Relaxed structures: HfMnIr2

In HfMnIr2, one Ir atom in 16 was replaced by Ru or Rh. All runs used one cell of 32 atoms, in which the atoms and the lattice relaxed.

Ru substituting for Ir in HfMnIr2 (Fm-3m), 1 in 16, spin-polarized, relaxed in r2SCAN:
{"group": "F-43m", "cell": {"a": 12.653}, "sites": [["Hf", "16e", 0.1242, 0.1242, 0.1242], ["Hf", "16e", 0.1249, 0.1249, 0.6249], ["Ir", "4b", 0, 0, 0.5], ["Ir", "4c", 0.25, 0.25, 0.25], ["Ir", "4d", 0.25, 0.25, 0.75], ["Ir", "24f", 0, 0, 0.2501], ["Ir", "24g", 0.0001, 0.25, 0.75], ["Mn", "16e", 0.1245, 0.1245, 0.8755], ["Mn", "16e", 0.1251, 0.1251, 0.3749], ["Ru", "4a", 0, 0, 0]]}

Ru substituting for Ir in HfMnIr2 (Fm-3m), 1 in 16, spin-polarized, relaxed in PBEsol:
{"group": "F-43m", "cell": {"a": 12.55}, "sites": [["Hf", "16e", 0.1242, 0.1242, 0.1242], ["Hf", "16e", 0.125, 0.125, 0.625], ["Ir", "4b", 0, 0, 0.5], ["Ir", "4c", 0.25, 0.25, 0.25], ["Ir", "4d", 0.25, 0.25, 0.75], ["Ir", "24f", 0, 0, 0.2501], ["Ir", "24g", 0, 0.25, 0.75], ["Mn", "16e", 0.1245, 0.1245, 0.8755], ["Mn", "16e", 0.125, 0.125, 0.375], ["Ru", "4a", 0, 0, 0]]}

Rh substituting for Ir in HfMnIr2 (Fm-3m), 1 in 16, spin-polarized, relaxed in r2SCAN:
{"group": "F-43m", "cell": {"a": 12.661}, "sites": [["Hf", "16e", 0.1247, 0.1247, 0.1247], ["Hf", "16e", 0.1249, 0.1249, 0.6249], ["Ir", "4b", 0, 0, 0.5], ["Ir", "4c", 0.25, 0.25, 0.25], ["Ir", "4d", 0.25, 0.25, 0.75], ["Ir", "24f", 0, 0, 0.2499], ["Ir", "24g", 0.0001, 0.25, 0.75], ["Mn", "16e", 0.1248, 0.1248, 0.8752], ["Mn", "16e", 0.125, 0.125, 0.375], ["Rh", "4a", 0, 0, 0]]}

Rh substituting for Ir in HfMnIr2 (Fm-3m), 1 in 16, spin-polarized, relaxed in PBEsol:
{"group": "F-43m", "cell": {"a": 12.552}, "sites": [["Hf", "16e", 0.1246, 0.1246, 0.1246], ["Hf", "16e", 0.125, 0.125, 0.625], ["Ir", "4b", 0, 0, 0.5], ["Ir", "4c", 0.25, 0.25, 0.25], ["Ir", "4d", 0.25, 0.25, 0.75], ["Ir", "24f", 0, 0, 0.2501], ["Ir", "24g", 0.0001, 0.25, 0.25], ["Mn", "16e", 0.1249, 0.1249, 0.8751], ["Mn", "16e", 0.125, 0.125, 0.375], ["Rh", "4a", 0, 0, 0]]}
